NbCoP (Pnma)

The starting structure is Materials Project mp-21449.

VASP relaxed the atoms and the lattice in PBE, with PBE PAW potentials (P, Co, Nb_pv), a 520 eV cutoff, Gaussian smearing of 0.1 eV and 4×7×4 k-points along the computed cell's own vectors. The spins are collinear and spin–orbit coupling is left out, so no moment has an orbital part. An atom's moment is the part within a sphere round it, so the atoms' moments needn't add up to the cell's.

Computing times, on virtual CPUs of a shared Intel Xeon server
Method | k-points | Work | Runs | Total CPU time
PBE (VASP) | 4×7×4 | 1 cell of 12 atoms, relaxed | 6 | 2.8 h
A total includes any relaxation, mostly from another method's geometry, and further runs for band edges, spin states, other properties or references, whose cells and meshes can differ.

The PBE formation energy is against the pure elements, each relaxed by the same method, and has no fitted corrections. In a test on known compounds, such values lay typically 0.05 eV per atom from measured enthalpies, and over 0.18 in one case of ten. It doesn't show whether the crystal is stable against other compounds.

Net spin moment of the 12-atom cell: PBE gives 0.00 μB
Formation energy: PBE gives −0.896 eV/atom
Volume: PBE gives 12.88 Å³ per atom

In PBE the state given has no atom with a moment of 0.1 μB or more, and no gap or one of under 0.1 eV. Its spins started with sizes of 2.5 μB on Co. The crystal was first relaxed from a start with parallel spins, and two other patterns of signs were then tried at that geometry. Both ended with much the same moments as the first. An order that wasn't tried may lie lower. The relaxation kept the symmetry of the atoms and their starting spins. Any distortions of under 0.02 Å were then averaged out.

The crystal is orthorhombic, Pnma (No. 62), with a = 6.142 Å, b = 3.607 Å, c = 6.975 Å. These and the sites are of the conventional cell, and the computed one has 12 atoms.

Element | Site | Position | Spin moment in PBE (μB)
P | 4c | 0.2788, 1/4, 0.1201 | 0.00
Co | 4c | 0.1457, 1/4, 0.4387 | 0.00
Nb | 4c | 0.0259, 1/4, 0.8276 | 0.00